Trigonal Cd2SbBr from first principles

This crystal was derived from Cd2AsBr (R3m; itself made from CdTe by substitution) by replacing As by Sb.

We optimised the atoms and lattice with plane-wave PBE+D3(BJ) in VASP, keeping the symmetry.

Computing times, on virtual CPUs of a shared server
Method | k-points | One run
PBE+D3(BJ) (VASP) | 9×9×9 | 2.6 min on 1 CPU
r2SCAN+rVV10 (VASP) | 9×9×9 | 12 min on 1 CPU
One run is the wall time to compute the 4-atom cell from scratch, at fixed geometry with those k-points, plus any analysis of its bands, orbitals and charges, which differs between methods.

A machine-learned potential finds that this structure, once disturbed, distorts and gains at least 33 meV per atom. The density of states is a broadened average over interpolated bands, and can be 20% or more from the value at the Fermi level itself. The formation energy's elemental references include the Br2 molecule. The Fermi velocity is from interpolated bands, which at times puts it 10 to 20% too low.

The crystal is trigonal (R3m). Its primitive cell in fractional coordinates:
a, b, c = 4.736, 4.736, 7.626 Å; α, β, γ = 108.09°, 108.09°, 60°
Sb 0.863 0.863 0.5888
Br 0.376 0.376 0.128
Cd 0.9905 0.9905 0.9714
Cd 0.5206 0.5206 0.5618

Property | PBE+D3(BJ)
Formation energy (eV/atom) | −0.246
Volume per atom (Å³) | 34.57
Density of states at E_F (states/eV per atom) | 0.15
Highest phonon at Γ (cm⁻¹) | 178
Mean Fermi velocity (10⁵ m/s) | 3.5

It has no band gap in PBE+D3(BJ). Local-orbital optB88-vdW in the program CP2K disagrees on the formation energy, giving −0.368 eV/atom.

At 0 K, PBE+D3(BJ) finds no imaginary vibration at the zone centre.